Crystal record: Ti2ZrNi4Si4 (Immm)

Ti2ZrNi4Si4 was derived from Hf2ZrNi4Si4 (Immm) by replacing Hf by Ti.

How was it computed?
Our DFT code relaxed the cell in r2SCAN, with our DFT code's soft PAW datasets, plane waves to 500 eV, Gaussian smearing of 0.1 eV. A copy was also relaxed with the machine-learned potential PET-OMat-S and vdW-DF2 (VASP).

Computing times, on virtual CPUs of a shared AMD EPYC server
Method | k-points | One run
r2SCAN (our DFT code) | 9×9×9 | 2.6 min on 1 CPU
vdW-DF2 (VASP) | 9×9×9 | not given
r2SCAN+rVV10 (our DFT code) | 9×9×9 | 89 s on 1 CPU
HSE06 (our DFT code) | 9×9×9 | 60 s on 16 CPUs
PET-OMat-S | n/a | under 1 s on 1 CPU
PBEsol+DMFT (w2dynamics) | 10×10×10 | not given
One run is the wall time to compute the 11-atom cell from scratch, at fixed geometry with those k-points, plus any analysis of its bands, orbitals and charges, which differs between methods. DMFT's k-points and times are for primitive cells, which can have fewer atoms, and one run covers its bands and all the iterations of its loop.

The properties listed below are for a state with no moment on Ni. vdW-DF2 is the second nonlocal van der Waals functional, made for molecules.

Where are the atoms?
The crystal is orthorhombic, Immm (No. 71), with a = 3.718 Å, b = 6.372 Å, c = 12.236 Å. Its sites are Si 4g (0, 0.313, 0), 4j (1/2, 0, 0.2198); Ni 8l (0, 0.199, 0.1771); Zr 2b (1/2, 0, 0); Ti 4i (0, 0, 0.3765). Zr has 6 Si at 2.69 to 2.73 Å.

What does the calculation predict?
Property | r2SCAN | PET-OMat-S | vdW-DF2
Formation energy (eV/atom) | −0.864 | −0.828 | −0.591
Volume per atom (Å³) | 13.18 | 13.38 | 14.19
Bulk modulus (GPa) | 186 | 166 | n/a
Shear modulus (GPa) | 116 | 97 | n/a
Debye temperature from elasticity (K) | 610 | 558 | n/a

It has no band gap in r2SCAN. It has none in HSE06 either. Dynamical mean-field theory (PBEsol+DMFT in w2dynamics; U = 8.5 eV and J = 0.93 eV on Ni d; U = 3.7 eV and J = 0.57 eV on Ti d) describes the paramagnet at 600 K. Such results depend on U and J. The paramagnet is a Fermi liquid. It has a mass enhancement of 1.2 and no large unscreened d moment.

What is known of its stability?
At 0 K, PBEsol in our DFT code finds no imaginary vibration at the zone centre.